Relaxed structures: SnSi5C3Ge3

One point defect at a time was put into SnSi5C3Ge3: C vacancy (site 3 of 3); Sn-on-Si antisite (site 4 of 5). The perfect cell has 48 atoms. Its lattice was held, and the atoms relaxed.

SnSi5C3Ge3 (Pmm2), relaxed in r2SCAN:
{"group": "Pmm2", "cell": {"a": 3.554, "b": 3.56, "c": 15.392}, "sites": [["C", "1b", 0, 0.5, 0.9126], ["C", "1c", 0.5, 0, 0.4239], ["C", "1c", 0.5, 0, 0.744], ["Ge", "1b", 0, 0.5, 0.2629], ["Ge", "1b", 0, 0.5, 0.585], ["Ge", "1c", 0.5, 0, 0.0722], ["Si", "1a", 0, 0, 0.3594], ["Si", "1a", 0, 0, 0.6807], ["Si", "1a", 0, 0, 0.9754], ["Si", "1d", 0.5, 0.5, 0.1673], ["Si", "1d", 0.5, 0.5, 0.489], ["Sn", "1d", 0.5, 0.5, 0.8278]]}

SnSi5C3Ge3 (Pmm2), relaxed in PBEsol:
{"group": "Pmm2", "cell": {"a": 3.532, "b": 3.545, "c": 15.423}, "sites": [["C", "1b", 0, 0.5, 0.9124], ["C", "1c", 0.5, 0, 0.4245], ["C", "1c", 0.5, 0, 0.7435], ["Ge", "1b", 0, 0.5, 0.2636], ["Ge", "1b", 0, 0.5, 0.585], ["Ge", "1c", 0.5, 0, 0.0717], ["Si", "1a", 0, 0, 0.3617], ["Si", "1a", 0, 0, 0.6816], ["Si", "1a", 0, 0, 0.9735], ["Si", "1d", 0.5, 0.5, 0.1672], ["Si", "1d", 0.5, 0.5, 0.4883], ["Sn", "1d", 0.5, 0.5, 0.8271]]}

A neutral C vacancy (site 3 of 3) in SnSi5C3Ge3 (Pmm2), 48-atom cell, relaxed in r2SCAN:
{"group": "Fmm2", "cell": {"a": 7.12, "b": 14.216, "c": 30.783}, "sites": [["C", "4a", 0, 0, 0.0028], ["C", "4a", 0, 0, 0.5034], ["C", "4a", 0, 0, 0.6664], ["C", "8c", 0, 0.2418, 0.6619], ["C", "8c", 0, 0.2494, 0.0037], ["C", "16e", 0.2498, 0.1249, 0.4189], ["Ge", "4a", 0, 0, 0.3391], ["Ge", "4a", 0, 0, 0.8374], ["Ge", "8c", 0, 0.2491, 0.8391], ["Ge", "16e", 0.2388, 0.1264, 0.2424], ["Ge", "16e", 0.2491, 0.1204, 0.0837], ["Si", "8b", 0.25, 0.25, 0.129], ["Si", "8b", 0.25, 0.25, 0.2915], ["Si", "8c", 0, 0.1231, 0.0352], ["Si", "8c", 0, 0.124, 0.6964], ["Si", "8c", 0, 0.1242, 0.8875], ["Si", "8c", 0, 0.1244, 0.5353], ["Si", "8c", 0, 0.1252, 0.3876], ["Si", "8c", 0, 0.1306, 0.187], ["Si", "8d", 0.2445, 0, 0.6368], ["Si", "8d", 0.2459, 0, 0.29], ["Sn", "8b", 0.25, 0.25, 0.4616], ["Sn", "8d", 0.2496, 0, 0.4614]]}

A neutral C vacancy (site 3 of 3) in SnSi5C3Ge3 (Pmm2), 48-atom cell, relaxed in PBEsol:
{"group": "Fmm2", "cell": {"a": 7.09, "b": 14.129, "c": 30.847}, "sites": [["C", "4a", 0, 0, 0.3335], ["C", "4a", 0, 0, 0.4967], ["C", "4a", 0, 0, 0.9972], ["C", "8c", 0, 0.2429, 0.3387], ["C", "8c", 0, 0.2497, 0.9961], ["C", "16e", 0.2498, 0.1249, 0.5811], ["Ge", "4a", 0, 0, 0.1625], ["Ge", "4a", 0, 0, 0.6609], ["Ge", "8c", 0, 0.2485, 0.1607], ["Ge", "16e", 0.2355, 0.1267, 0.7581], ["Ge", "16e", 0.2488, 0.1186, 0.9163], ["Si", "8b", 0.25, 0.25, 0.2084], ["Si", "8b", 0.25, 0.25, 0.371], ["Si", "8c", 0, 0.1234, 0.9654], ["Si", "8c", 0, 0.124, 0.1117], ["Si", "8c", 0, 0.124, 0.4651], ["Si", "8c", 0, 0.125, 0.304], ["Si", "8c", 0, 0.1254, 0.6118], ["Si", "8c", 0, 0.1265, 0.8152], ["Si", "8d", 0.2462, 0, 0.7101], ["Si", "8d", 0.2483, 0, 0.8604], ["Sn", "8b", 0.25, 0.25, 0.0381], ["Sn", "8d", 0.2495, 0, 0.5385]]}

A neutral Sn-on-Si antisite (site 4 of 5) in SnSi5C3Ge3 (Pmm2), 48-atom cell, relaxed in r2SCAN:
{"group": "Fmm2", "cell": {"a": 7.12, "b": 14.216, "c": 30.783}, "sites": [["C", "8b", 0.25, 0.25, 0.0449], ["C", "8c", 0, 0.123, 0.7873], ["C", "8c", 0, 0.1235, 0.1275], ["C", "8c", 0, 0.1244, 0.6281], ["C", "8c", 0, 0.1397, 0.2847], ["C", "8d", 0.2495, 0, 0.5434], ["Ge", "8b", 0.25, 0.25, 0.2053], ["Ge", "8b", 0.25, 0.25, 0.3676], ["Ge", "8c", 0, 0.1255, 0.4648], ["Ge", "8c", 0, 0.1278, 0.9656], ["Ge", "8d", 0.2259, 0, 0.8737], ["Ge", "8d", 0.2469, 0, 0.2078], ["Si", "4a", 0, 0, 0.0121], ["Si", "4a", 0, 0, 0.1591], ["Si", "4a", 0, 0, 0.5123], ["Si", "4a", 0, 0, 0.6603], ["Si", "4a", 0, 0, 0.8184], ["Si", "8c", 0, 0.2446, 0.8193], ["Si", "8c", 0, 0.2484, 0.1583], ["Si", "8c", 0, 0.2493, 0.514], ["Si", "16e", 0.2484, 0.1291, 0.9177], ["Si", "16e", 0.2488, 0.1277, 0.2541], ["Sn", "4a", 0, 0, 0.3216], ["Sn", "16e", 0.2496, 0.124, 0.5862]]}

A neutral Sn-on-Si antisite (site 4 of 5) in SnSi5C3Ge3 (Pmm2), 48-atom cell, relaxed in PBEsol:
{"group": "Fmm2", "cell": {"a": 7.09, "b": 14.129, "c": 30.847}, "sites": [["C", "8b", 0.25, 0.25, 0.455], ["C", "8c", 0, 0.1228, 0.2131], ["C", "8c", 0, 0.1235, 0.8725], ["C", "8c", 0, 0.1243, 0.3717], ["C", "8c", 0, 0.1397, 0.7156], ["C", "8d", 0.2495, 0, 0.4566], ["Ge", "8b", 0.25, 0.25, 0.133], ["Ge", "8b", 0.25, 0.25, 0.2948], ["Ge", "8c", 0, 0.1256, 0.5351], ["Ge", "8c", 0, 0.1282, 0.0342], ["Ge", "8d", 0.2234, 0, 0.1264], ["Ge", "8d", 0.2467, 0, 0.7923], ["Si", "4a", 0, 0, 0.1827], ["Si", "4a", 0, 0, 0.34], ["Si", "4a", 0, 0, 0.4869], ["Si", "4a", 0, 0, 0.8413], ["Si", "4a", 0, 0, 0.9871], ["Si", "8c", 0, 0.2441, 0.1817], ["Si", "8c", 0, 0.2484, 0.8422], ["Si", "8c", 0, 0.2491, 0.485], ["Si", "16e", 0.2484, 0.1297, 0.0822], ["Si", "16e", 0.249, 0.1277, 0.7456], ["Sn", "4a", 0, 0, 0.6787], ["Sn", "16e", 0.2495, 0.1239, 0.4135]]}
